Crystal record: ZrOsIrAl (F-43m)

ZrOsIrAl was derived from TiOsIrAl (F-43m) by replacing Ti by Zr.

We optimised the atoms and lattice with plane-wave r2SCAN in VASP, keeping the symmetry. We then ran the hybrid HSE06 (Quantum ESPRESSO) on the result.

Computing times, on virtual CPUs of a shared Intel Xeon server
Method | k-points | One run
r2SCAN (VASP) | 8×8×8 | not given
TPSS (Quantum ESPRESSO) | 8×8×8 | 6.7 min on 2 CPUs
HLE17 (VASP) | 8×8×8 | not given
HSE06 (Quantum ESPRESSO) | 5×5×5 | 13 min on 16 CPUs
sX-LDA (VASP) | 5×5×5 | not given
RPA@r2SCAN (VASP) | n/a | not given
One run is the wall time to compute the 4-atom cell from scratch, at fixed geometry with those k-points, plus any analysis of its bands, orbitals and charges, which differs between methods. The RPA's time for a cell covers about twenty starts of its program, on the primitive cell and several k-meshes, which count as one run.

Spin-orbit coupling is left out of the gap, though the crystal holds Ir and Os. A mobility here is the drift mobility that phonons alone allow, with no impurities, defects or alloy disorder; a Hall mobility can be 0.6 to 2 times that. It is from the Boltzmann equation at the r2SCAN geometry, with bands fitted to a separate HSE06 run and spin–orbit coupling added. The phonons and couplings are PBEsol's, as the program for them takes no meta-GGA. The phonons are adjusted to match the speeds of sound and zone-centre vibrations of r2SCAN (VASP), and PBEsol's permittivity is lowered by a rule tuned to measured ones. In tests with r2SCAN the mobility was 0.7 to 1.2 times the highest measured one for the purest crystals (Si, Ge, GaAs and InP). Across 33 crystals this ratio was typically 1.3, as it was with PBEsol, and between 0.8 and 5 in four cases out of five. A change of under about 10% can be numerical.

The crystal is cubic (F-43m). Its primitive cell in extended XYZ format, in Å:
4
Lattice="0 3.1513 3.1513 3.1513 0 3.1513 3.1513 3.1513 0" pbc="T T T"
Al 3.151 3.151 3.151
Zr 0 0 0
Os 4.727 4.727 4.727
Ir 1.576 1.576 1.576

Method | Band gap (eV) | Formation energy (eV/atom) | Volume per atom (Å³) | Electron mobility at 300 K (mean over directions), in cm²/(V s)
r2SCAN | 0.55 | −0.857 | 15.65 | 151
HSE06 | 1.06 | n/a | n/a | n/a

In r2SCAN the gap is indirect; the valence edge is mainly Os d, Ir d and Zr d; the conduction edge is mainly Os d and Ir d. HLE17 in the program VASP disagrees on the band gap, giving 0.00 eV.

At 0 K, r2SCAN finds no imaginary vibration at the zone centre. The RPA's numerical error is about 5 meV per atom in a crystal with a clear gap and 15 in one without, or at times three times that, so it doesn't resolve smaller differences. In RPA@r2SCAN (VASP), at the r2SCAN geometry, this crystal's formation energy from the elements is −0.788 eV/atom.